Relaxed structures: IrPtSi2

In IrPtSi2, every Pt atom was replaced by Co, Ni or Pd. Each began in the structure of IrPtSi2, and the atoms and the lattice relaxed within its symmetry.

IrPtSi2 (Pmn21), relaxed in LDA (SIESTA):
{"group": "Pmn2_1", "cell": {"a": 3.517, "b": 5.401, "c": 5.986}, "sites": [["Ir", "2a", 0, 0.7497, 0.8001], ["Pt", "2a", 0, 0.2511, 0.6974], ["Si", "2a", 0, 0.426, 0.0816], ["Si", "2a", 0, 0.9322, 0.4209]]}

IrCoSi2 (Pmn21), relaxed in r2SCAN (VASP):
{"group": "Pmn2_1", "cell": {"a": 3.054, "b": 5.423, "c": 6.2}, "sites": [["Co", "2a", 0, 0.2538, 0.7066], ["Ir", "2a", 0, 0.7566, 0.8017], ["Si", "2a", 0, 0.4392, 0.0569], ["Si", "2a", 0, 0.9224, 0.4348]]}

IrCoSi2 (Pmn21), relaxed in LDA (SIESTA):
{"group": "Pmn2_1", "cell": {"a": 3.029, "b": 5.387, "c": 6.123}, "sites": [["Co", "2a", 0, 0.2549, 0.7042], ["Ir", "2a", 0, 0.7583, 0.8024], ["Si", "2a", 0, 0.4425, 0.059], ["Si", "2a", 0, 0.9225, 0.4345]]}

IrNiSi2 (Pmn21), relaxed in LDA (SIESTA):
{"group": "Pmn2_1", "cell": {"a": 3.421, "b": 5.187, "c": 5.8}, "sites": [["Ir", "2a", 0, 0.757, 0.8063], ["Ni", "2a", 0, 0.2551, 0.6965], ["Si", "2a", 0, 0.4316, 0.0814], ["Si", "2a", 0, 0.928, 0.4158]]}

IrPdSi2 (Pmn21), relaxed in LDA (SIESTA):
{"group": "Pmn2_1", "cell": {"a": 3.469, "b": 5.396, "c": 5.992}, "sites": [["Ir", "2a", 0, 0.7527, 0.8019], ["Pd", "2a", 0, 0.2544, 0.6955], ["Si", "2a", 0, 0.4266, 0.0798], ["Si", "2a", 0, 0.9366, 0.4227]]}

IrCoSi2 (Pmn21), held on the lattice of IrPtSi2, relaxed in r2SCAN (VASP):
{"group": "Pmn2_1", "cell": {"a": 3.548, "b": 5.449, "c": 6.053}, "sites": [["Co", "2a", 0, 0.243, 0.7133], ["Ir", "2a", 0, 0.7471, 0.7942], ["Si", "2a", 0, 0.4324, 0.0742], ["Si", "2a", 0, 0.9349, 0.4183]]}

IrCoSi2 (Pmn21), held on the lattice of IrPtSi2, relaxed in PBEsol (Quantum ESPRESSO):
{"group": "Pmn2_1", "cell": {"a": 3.537, "b": 5.421, "c": 6.018}, "sites": [["Co", "2a", 0, 0.2484, 0.7096], ["Ir", "2a", 0, 0.7518, 0.7966], ["Si", "2a", 0, 0.4358, 0.077], ["Si", "2a", 0, 0.9335, 0.4169]]}

IrCoSi2 (Pmn21), held on the lattice of IrPtSi2, relaxed in LDA (SIESTA):
{"group": "Pmn2_1", "cell": {"a": 3.517, "b": 5.401, "c": 5.986}, "sites": [["Co", "2a", 0, 0.249, 0.7089], ["Ir", "2a", 0, 0.7525, 0.7966], ["Si", "2a", 0, 0.4385, 0.0781], ["Si", "2a", 0, 0.9342, 0.4163]]}
